Relaxed structures: LiYbPb

The outermost plane of Li on both faces of a (11-20) film of LiYbPb was replaced by Na, Ag or Au. The film has 36 atoms in its cell. They relaxed, at the in-plane lattice that an earlier step gave it.

A (11-20) film of LiYbPb, about 10 Å thick, relaxed in PBEsol:
36
Lattice="10.6252 0 0 0 8.3864 0 0 0 20.2629" pbc="T T F"
Li 2.929 1.631 6.175
Li 7.697 1.631 6.175
Li 0 3.886 6.205
Pb 0 1.15 6.54
Pb 3.607 4.323 6.545
Pb 7.018 4.323 6.545
Yb 5.313 6.903 6.593
Yb 1.773 6.932 6.669
Yb 8.852 6.932 6.669
Pb 3.636 0.071 8.795
Pb 6.989 0.071 8.795
Yb 1.764 2.77 8.828
Yb 8.861 2.77 8.828
Yb 5.313 2.856 8.837
Pb 0 5.483 8.841
Li 0 8.294 9.042
Li 3.312 5.63 9.059
Li 7.313 5.63 9.059
Li 3.312 1.436 11.204
Li 7.313 1.436 11.204
Li 0 4.1 11.221
Pb 0 1.29 11.422
Yb 1.764 6.963 11.435
Yb 5.313 7.049 11.425
Yb 8.861 6.963 11.435
Pb 3.636 4.264 11.468
Pb 6.989 4.264 11.468
Yb 1.773 2.739 13.594
Yb 8.852 2.739 13.594
Pb 3.607 0.129 13.718
Pb 7.018 0.129 13.718
Yb 5.313 2.71 13.67
Pb 0 5.343 13.723
Li 2.929 5.824 14.088
Li 7.697 5.824 14.088
Li 0 8.079 14.058

A (11-20) film of LiYbPb, about 10 Å thick, relaxed in r2SCAN:
36
Lattice="10.6252 0 0 0 8.3864 0 0 0 20.2629" pbc="T T F"
Li 2.849 1.685 6.056
Li 7.776 1.685 6.056
Li 0 3.858 6.144
Pb 0 1.136 6.492
Pb 3.611 4.333 6.488
Pb 7.014 4.333 6.488
Yb 5.313 6.915 6.552
Yb 1.778 6.935 6.675
Yb 8.847 6.935 6.675
Pb 3.661 0.057 8.803
Pb 6.965 0.057 8.803
Yb 1.771 2.754 8.798
Yb 8.854 2.754 8.798
Yb 5.313 2.855 8.783
Pb 0 5.471 8.84
Li 0 8.285 9.038
Li 3.297 5.618 9.05
Li 7.329 5.618 9.05
Li 3.297 1.424 11.213
Li 7.329 1.424 11.213
Li 0 4.092 11.225
Pb 0 1.278 11.423
Pb 3.661 4.251 11.46
Pb 6.965 4.251 11.46
Yb 1.771 6.947 11.465
Yb 8.854 6.947 11.465
Yb 5.313 7.048 11.48
Yb 1.778 2.742 13.588
Yb 8.847 2.742 13.588
Yb 5.313 2.722 13.711
Pb 3.611 0.14 13.775
Pb 7.014 0.14 13.775
Pb 0 5.329 13.771
Li 0 8.052 14.119
Li 2.849 5.878 14.207
Li 7.776 5.878 14.207

A (11-20) film of LiYbPb, about 10 Å thick, with Na for the outermost Li, relaxed in PBEsol:
36
Lattice="10.6252 0 0 0 8.3864 0 0 0 20.913" pbc="T T F"
Na 3.033 1.63 5.815
Na 7.592 1.63 5.815
Na 0 3.972 5.97
Pb 0 1.065 6.782
Pb 3.664 4.41 6.845
Pb 6.961 4.41 6.845
Yb 5.313 7.019 6.9
Yb 1.796 6.939 7.06
Yb 8.83 6.939 7.06
Yb 1.777 2.723 8.992
Yb 8.848 2.723 8.992
Yb 5.313 2.821 9.121
Pb 3.649 0.028 9.194
Pb 6.976 0.028 9.194
Pb 0 5.456 9.192
Li 3.278 5.618 9.398
Li 7.347 5.618 9.398
Li 0 8.254 9.393
Li 3.278 1.425 11.515
Li 7.347 1.425 11.515
Li 0 4.061 11.52
Pb 0 1.263 11.721
Pb 3.649 4.222 11.719
Pb 6.976 4.222 11.719
Yb 5.313 7.015 11.793
Yb 1.777 6.916 11.921
Yb 8.848 6.916 11.921
Yb 1.796 2.746 13.853
Yb 8.83 2.746 13.853
Yb 5.313 2.826 14.013
Pb 3.664 0.217 14.068
Pb 6.961 0.217 14.068
Pb 0 5.258 14.131
Na 0 8.166 14.943
Na 3.033 5.823 15.098
Na 7.592 5.823 15.098

A (11-20) film of LiYbPb, about 10 Å thick, with Na for the outermost Li, relaxed in r2SCAN:
36
Lattice="10.6252 0 0 0 8.3864 0 0 0 20.913" pbc="T T F"
Na 2.94 1.696 5.626
Na 7.685 1.696 5.626
Na 0 3.994 5.943
Pb 0 1.066 6.71
Pb 3.662 4.417 6.77
Pb 6.964 4.417 6.77
Yb 5.313 7.042 6.876
Yb 1.808 6.964 7.068
Yb 8.817 6.964 7.068
Yb 1.789 2.693 8.95
Yb 8.836 2.693 8.95
Yb 5.313 2.799 9.043
Pb 0 5.439 9.178
Pb 3.676 8.377 9.243
Pb 6.949 8.377 9.243
Li 3.26 5.593 9.379
Li 7.366 5.593 9.379
Li 0 8.239 9.402
Li 3.26 1.4 11.534
Li 7.366 1.4 11.534
Li 0 4.046 11.511
Pb 0 1.245 11.735
Pb 3.676 4.183 11.67
Pb 6.949 4.183 11.67
Yb 5.313 6.993 11.87
Yb 1.789 6.886 11.963
Yb 8.836 6.886 11.963
Yb 1.808 2.771 13.845
Yb 8.817 2.771 13.845
Yb 5.313 2.849 14.037
Pb 3.662 0.224 14.143
Pb 6.964 0.224 14.143
Pb 0 5.259 14.203
Na 0 8.187 14.97
Na 2.94 5.89 15.287
Na 7.685 5.89 15.287

A (11-20) film of LiYbPb, about 10 Å thick, with Ag for the outermost Li, relaxed in PBEsol:
36
Lattice="10.6252 0 0 0 8.3864 0 0 0 20.913" pbc="T T F"
Pb 0 1.247 6.681
Pb 3.679 4.327 6.731
Pb 6.946 4.327 6.731
Yb 5.313 7.157 6.838
Ag 3.075 1.474 6.856
Ag 7.551 1.474 6.856
Ag 0 4.073 6.909
Yb 1.765 6.93 6.911
Yb 8.86 6.93 6.911
Yb 5.313 2.659 8.952
Yb 1.77 2.823 9.119
Yb 8.855 2.823 9.119
Li 0 0.017 9.299
Li 3.402 5.573 9.319
Li 7.224 5.573 9.319
Pb 0 5.654 9.295
Pb 3.623 8.304 9.292
Pb 7.002 8.304 9.292
Li 3.402 1.38 11.594
Li 7.224 1.38 11.594
Pb 0 1.46 11.618
Pb 3.623 4.111 11.621
Pb 7.002 4.111 11.621
Li 0 4.211 11.614
Yb 1.77 7.016 11.794
Yb 8.855 7.016 11.794
Yb 5.313 6.852 11.961
Yb 1.765 2.737 14.002
Yb 8.86 2.737 14.002
Ag 0 8.267 14.004
Yb 5.313 2.964 14.075
Ag 3.075 5.667 14.057
Ag 7.551 5.667 14.057
Pb 3.679 0.134 14.182
Pb 6.946 0.134 14.182
Pb 0 5.44 14.232

A (11-20) film of LiYbPb, about 10 Å thick, with Ag for the outermost Li, relaxed in r2SCAN:
36
Lattice="10.6252 0 0 0 8.3864 0 0 0 20.913" pbc="T T F"
Pb 0 1.208 6.641
Pb 3.695 4.353 6.698
Pb 6.93 4.353 6.698
Ag 3.072 1.487 6.783
Ag 7.553 1.487 6.783
Ag 0 4.048 6.848
Yb 5.313 7.163 6.8
Yb 1.767 6.924 6.897
Yb 8.858 6.924 6.897
Yb 5.313 2.689 8.94
Yb 1.775 2.809 9.097
Yb 8.851 2.809 9.097
Pb 0 5.627 9.281
Li 3.354 5.582 9.321
Li 7.271 5.582 9.321
Pb 3.647 8.316 9.28
Pb 6.978 8.316 9.28
Li 0 8.38 9.301
Pb 0 1.433 11.632
Li 3.354 1.389 11.592
Li 7.271 1.389 11.592
Pb 3.647 4.123 11.633
Pb 6.978 4.123 11.633
Li 0 4.187 11.613
Yb 1.775 7.002 11.816
Yb 8.851 7.002 11.816
Yb 5.313 6.882 11.973
Yb 1.767 2.731 14.016
Yb 8.858 2.731 14.016
Yb 5.313 2.97 14.113
Ag 3.072 5.68 14.13
Ag 7.553 5.68 14.13
Ag 0 8.241 14.065
Pb 3.695 0.16 14.215
Pb 6.93 0.16 14.215
Pb 0 5.401 14.272

A (11-20) film of LiYbPb, about 10 Å thick, with Au for the outermost Li, relaxed in PBEsol:
36
Lattice="10.6252 0 0 0 8.3864 0 0 0 20.913" pbc="T T F"
Pb 0 1.334 6.535
Pb 3.727 4.349 6.596
Pb 6.898 4.349 6.596
Yb 5.313 7.604 6.703
Au 3.069 1.355 6.885
Au 7.556 1.355 6.885
Yb 1.783 6.94 6.972
Yb 8.842 6.94 6.972
Au 0 4.121 7.082
Yb 5.313 2.423 8.619
Yb 1.81 2.849 9.048
Yb 8.815 2.849 9.048
Li 3.743 5.484 9.238
Li 6.882 5.484 9.238
Li 0 0.117 9.258
Pb 0 5.787 9.397
Pb 3.667 8.164 9.434
Pb 6.958 8.164 9.434
Pb 0 1.594 11.516
Pb 3.667 3.971 11.479
Pb 6.958 3.971 11.479
Li 3.743 1.291 11.675
Li 6.882 1.291 11.675
Li 0 4.31 11.655
Yb 1.81 7.042 11.865
Yb 8.815 7.042 11.865
Yb 5.313 6.616 12.294
Au 0 8.315 13.831
Yb 1.783 2.747 13.941
Yb 8.842 2.747 13.941
Au 3.069 5.549 14.028
Au 7.556 5.549 14.028
Yb 5.313 3.411 14.21
Pb 3.727 0.156 14.317
Pb 6.898 0.156 14.317
Pb 0 5.527 14.378

A (11-20) film of LiYbPb, about 10 Å thick, with Au for the outermost Li, relaxed in r2SCAN:
36
Lattice="10.6252 0 0 0 8.3864 0 0 0 20.913" pbc="T T F"
Pb 0 1.292 6.485
Pb 3.756 4.433 6.565
Pb 6.87 4.433 6.565
Yb 5.313 7.6 6.667
Au 3.093 1.383 6.762
Au 7.532 1.383 6.762
Yb 1.795 6.977 6.97
Yb 8.831 6.977 6.97
Au 0 4.072 7.054
Yb 5.313 2.432 8.556
Yb 1.83 2.797 9.025
Yb 8.795 2.797 9.025
Li 3.7 5.484 9.244
Li 6.925 5.484 9.244
Li 0 0.075 9.288
Pb 0 5.747 9.369
Pb 3.712 8.153 9.449
Pb 6.913 8.153 9.449
Pb 0 1.554 11.544
Pb 3.712 3.959 11.464
Pb 6.913 3.959 11.464
Li 0 4.268 11.625
Li 3.7 1.291 11.669
Li 6.925 1.291 11.669
Yb 1.83 6.991 11.888
Yb 8.795 6.991 11.888
Yb 5.313 6.626 12.357
Yb 1.795 2.784 13.943
Yb 8.831 2.784 13.943
Au 0 8.265 13.859
Yb 5.313 3.407 14.246
Au 3.093 5.576 14.151
Au 7.532 5.576 14.151
Pb 3.756 0.24 14.348
Pb 6.87 0.24 14.348
Pb 0 5.485 14.429
